Relaxed structures: InGaS3

One point defect at a time was put into InGaS3: Ga-on-In antisite; S interstitial; Li interstitial. The perfect cell has 30 atoms. Its lattice was held, and the atoms relaxed.

InGaS3 (R32), relaxed in PBE (Quantum ESPRESSO):
{"group": "R32", "cell": {"a": 6.448, "c": 17.294}, "sites": [["Ga", "6c", 0, 0, 0.1043], ["In", "6c", 0, 0, 0.395], ["S", "9d", 0, 0.2835, 0], ["S", "9e", 0, 0.6836, 0.5]]}

A neutral Ga-on-In antisite in InGaS3 (R32), 30-atom cell, relaxed in PBE (Quantum ESPRESSO):
30
Lattice="-3.2242 -5.5845 0 6.4484 0 0 0 0 17.2944" pbc="T T T"
S -1.395 -5.583 0.021
S 2.308 -4.001 0.021
S -0.913 -1.585 0.021
In 3.224 -1.862 1.096
Ga 0 0 1.824
S 4.24 -3.616 2.925
S 1.197 -1.864 2.925
S 4.236 -0.105 2.925
Ga 0 -3.723 3.953
In 3.224 -1.862 4.792
S -1.032 -5.299 5.811
S 1.88 -3.829 5.811
S -0.849 -2.042 5.811
Ga 0 0 6.859
Ga 0 -3.723 7.531
S 4.209 -3.852 8.582
S 1.008 -1.719 8.582
S 4.456 -0.014 8.582
Ga 3.224 -1.862 9.651
In 0 0 10.438
S 2.297 -3.437 11.494
S 5.052 -1.876 11.494
S 2.323 -0.271 11.494
In 0 -3.723 12.592
Ga 3.224 -1.862 13.292
S 1.021 -5.493 14.409
S -2.043 -3.722 14.409
S 1.023 -1.954 14.409
Ga 0 0 15.494
In 0 -3.723 16.226

A neutral S interstitial in InGaS3 (R32), 30-atom cell, relaxed in PBE (Quantum ESPRESSO):
31
Lattice="-3.2242 -5.5845 0 6.4484 0 0 0 0 17.2944" pbc="T T T"
In 3.164 -1.844 0.892
Ga 0.128 -0.264 1.676
S -0.621 -3.334 2.483
S 3.884 -3.876 2.844
S 1.52 -1.781 2.756
S 4.581 -0.458 3.004
Ga 0.447 -4.266 4.22
In 3.398 -1.965 4.764
S -0.828 -5.441 5.821
S 1.971 -3.714 5.881
S -0.785 -2.231 5.862
In 0.013 -0.084 6.882
Ga -0.087 -3.668 7.709
S 1.151 -5.513 8.665
S 4.179 -3.787 8.66
S 1 -1.731 8.703
Ga 3.206 -1.778 9.738
In 3.174 -5.49 10.496
S 2.258 -3.344 11.509
S 4.996 -1.77 11.486
S 2.263 -0.178 11.502
In -0.058 -3.622 12.542
Ga 3.13 -1.75 13.305
S 0.967 -5.4 14.315
S 4.349 -3.588 14.338
S 0.922 -1.824 14.317
Ga 3.169 -5.409 15.388
In -0.024 -3.637 16.115
S -1.43 -5.526 17.124
S 2.217 -3.981 17.172
S 5.462 -1.537 17.199

A neutral Li interstitial in InGaS3 (R32), 30-atom cell, relaxed in PBE (Quantum ESPRESSO):
31
Lattice="-3.2242 -5.5845 0 6.4484 0 0 0 0 17.2944" pbc="T T T"
S -1.316 -5.493 0.04
S 2.191 -3.978 0.04
S -0.875 -1.698 0.04
In 3.224 -1.862 1.029
Li 0 -3.723 1.49
Ga 0 0 1.828
S 4.292 -3.643 2.879
S 1.147 -1.896 2.879
S 4.233 -0.046 2.879
Ga 0 -3.723 4.269
In 3.224 -1.862 4.615
S -0.9 -5.374 5.832
S 1.879 -3.677 5.832
S -0.98 -2.119 5.832
In 0 0 6.867
Ga 0 -3.723 7.662
S 1.186 -5.582 8.669
S -2.203 -3.821 8.669
S 1.016 -1.766 8.669
Ga 3.224 -1.862 9.715
In 0 0 10.475
S 2.318 -3.437 11.504
S 5.042 -1.859 11.504
S 2.313 -0.289 11.504
In 0 -3.723 12.479
Ga 3.224 -1.862 13.324
S 1.097 -5.513 14.312
S -2.099 -3.778 14.312
S 1.002 -1.878 14.312
Ga 0 0 15.587
In 0 -3.723 15.881
